Relaxed structures: Ag

The amount of Li in Ag was varied, by putting it in place of one Ag atom in cells of 36, 24 and 16 atoms. In each cell the atoms and the lattice relaxed.

Li substituting for Ag in Ag (P63/mmc), 2.78% Li, relaxed in r2SCAN:
{"group": "P-6m2", "cell": {"a": 8.689, "c": 9.517}, "sites": [["Ag", "1b", 0, 0, 0.5], ["Ag", "1c", "1/3", "2/3", 0], ["Ag", "1d", "1/3", "2/3", 0.5], ["Ag", "1e", "2/3", "1/3", 0], ["Ag", "1f", "2/3", "1/3", 0.5], ["Ag", "6l", 0.0001, 0.3312, 0], ["Ag", "6m", 0.0001, 0.3337, 0.5], ["Ag", "6n", 0.1104, 0.2209, 0.2483], ["Ag", "6n", 0.1111, 0.5555, 0.2496], ["Ag", "6n", 0.4437, 0.2218, 0.2494], ["Li", "1a", 0, 0, 0]]}

Li substituting for Ag in Ag (P63/mmc), 2.78% Li, relaxed in PBEsol:
{"group": "P-6m2", "cell": {"a": 8.586, "c": 9.393}, "sites": [["Ag", "1b", 0, 0, 0.5], ["Ag", "1c", "1/3", "2/3", 0], ["Ag", "1d", "1/3", "2/3", 0.5], ["Ag", "1e", "2/3", "1/3", 0], ["Ag", "1f", "2/3", "1/3", 0.5], ["Ag", "6l", 0.0001, 0.3314, 0], ["Ag", "6m", 0, 0.3337, 0.5], ["Ag", "6n", 0.1106, 0.2212, 0.2485], ["Ag", "6n", 0.111, 0.5555, 0.2495], ["Ag", "6n", 0.4437, 0.2218, 0.2496], ["Li", "1a", 0, 0, 0]]}

Li substituting for Ag in Ag (P63/mmc), 2.78% Li, relaxed in HSE06 (doubtful: differences from other cells or methods may come from unequal k-meshes, smearings or other settings):
{"group": "P-6m2", "cell": {"a": 8.764, "c": 9.605}, "sites": [["Ag", "1b", 0, 0, 0.5], ["Ag", "1c", "1/3", "2/3", 0], ["Ag", "1d", "1/3", "2/3", 0.5], ["Ag", "1e", "2/3", "1/3", 0], ["Ag", "1f", "2/3", "1/3", 0.5], ["Ag", "6l", 0.0001, 0.3314, 0], ["Ag", "6m", 0.3338, 0, 0.5], ["Ag", "6n", 0.1105, 0.2211, 0.2487], ["Ag", "6n", 0.1111, 0.5556, 0.2495], ["Ag", "6n", 0.4437, 0.2218, 0.2495], ["Li", "1a", 0, 0, 0]]}

Li substituting for Ag in Ag (P63/mmc), 4.17% Li, relaxed in r2SCAN:
{"group": "R32", "cell": {"a": 10.033, "c": 14.202}, "sites": [["Ag", "6c", 0, 0, 0.333], ["Ag", "9d", 0, 0.5, 0], ["Ag", "9e", 0, 0.1667, 0.5], ["Ag", "9e", 0, 0.6659, 0.5], ["Ag", "18f", 0, 0.1659, 0.8344], ["Ag", "18f", 0.0021, 0.501, 0.667], ["Li", "3a", 0, 0, 0]]}

Li substituting for Ag in Ag (P63/mmc), 4.17% Li, relaxed in PBEsol:
{"group": "R32", "cell": {"a": 9.914, "c": 14.029}, "sites": [["Ag", "6c", 0, 0, 0.167], ["Ag", "9d", 0, 0.1667, 0], ["Ag", "9d", 0, 0.666, 0], ["Ag", "9e", 0, 0.5, 0.5], ["Ag", "18f", 0.0001, 0.166, 0.3343], ["Ag", "18f", 0.0018, 0.5008, 0.1669], ["Li", "3b", 0, 0, 0.5]]}

Li substituting for Ag in Ag (P63/mmc), 4.17% Li, relaxed in HSE06 (doubtful: differences from other cells or methods may come from unequal k-meshes, smearings or other settings):
{"group": "R32", "cell": {"a": 10.12, "c": 14.323}, "sites": [["Ag", "6c", 0, 0, 0.333], ["Ag", "9d", 0, 0.5, 0], ["Ag", "9e", 0, 0.1668, 0.5], ["Ag", "9e", 0, 0.6659, 0.5], ["Ag", "18f", 0, 0.166, 0.8343], ["Ag", "18f", 0.0018, 0.5009, 0.667], ["Li", "3a", 0, 0, 0]]}

Li substituting for Ag in Ag (P63/mmc), 6.25% Li, relaxed in r2SCAN:
{"group": "Fmm2", "cell": {"a": 9.478, "b": 11.571, "c": 10.016}, "sites": [["Ag", "4a", 0, 0, 0.4577], ["Ag", "8b", 0.25, 0.25, 0.2927], ["Ag", "8c", 0, 0.1245, 0.7091], ["Ag", "8c", 0, 0.1246, 0.2067], ["Ag", "8c", 0, 0.2472, 0.9581], ["Ag", "8d", 0.2489, 0, 0.7922], ["Ag", "16e", 0.2488, 0.1243, 0.0418], ["Li", "4a", 0, 0, 0.9576]]}

Li substituting for Ag in Ag (P63/mmc), 6.25% Li, relaxed in PBEsol:
{"group": "Fmm2", "cell": {"a": 9.36, "b": 11.458, "c": 9.877}, "sites": [["Ag", "4a", 0, 0, 0.458], ["Ag", "8b", 0.25, 0.25, 0.2924], ["Ag", "8c", 0, 0.1245, 0.709], ["Ag", "8c", 0, 0.1246, 0.2072], ["Ag", "8c", 0, 0.2476, 0.9582], ["Ag", "8d", 0.249, 0, 0.7918], ["Ag", "16e", 0.2489, 0.1244, 0.0416], ["Li", "4a", 0, 0, 0.9579]]}

Li substituting for Ag in Ag (P63/mmc), 6.25% Li, relaxed in HSE06 (doubtful: differences from other cells or methods may come from unequal k-meshes, smearings or other settings):
{"group": "Fmm2", "cell": {"a": 9.554, "b": 11.651, "c": 10.131}, "sites": [["Ag", "4a", 0, 0, 0.4574], ["Ag", "8b", 0.25, 0.25, 0.293], ["Ag", "8c", 0, 0.1246, 0.7085], ["Ag", "8c", 0, 0.1247, 0.2067], ["Ag", "8c", 0, 0.2471, 0.9576], ["Ag", "8d", 0.2491, 0, 0.7924], ["Ag", "16e", 0.2491, 0.1244, 0.0422], ["Li", "4a", 0, 0, 0.9574]]}
